Relaxed structures: Ti

The crystal structure of Ti was changed from hcp to fcc, P6/mmm or bcc. The composition was held, and the atoms and the lattice relaxed within each structure's symmetry.

Ti (P6/mmm), relaxed in PBEsol (Quantum ESPRESSO):
{"group": "P6/mmm", "cell": {"a": 4.515, "c": 2.8}, "sites": [["Ti", "1a", 0, 0, 0], ["Ti", "2d", "1/3", "2/3", 0.5]]}

Ti (Im-3m), unstable to distortion according to a learned potential, relaxed in PBEsol (Quantum ESPRESSO):
{"group": "Im-3m", "cell": {"a": 3.208}, "sites": [["Ti", "2a", 0, 0, 0]]}
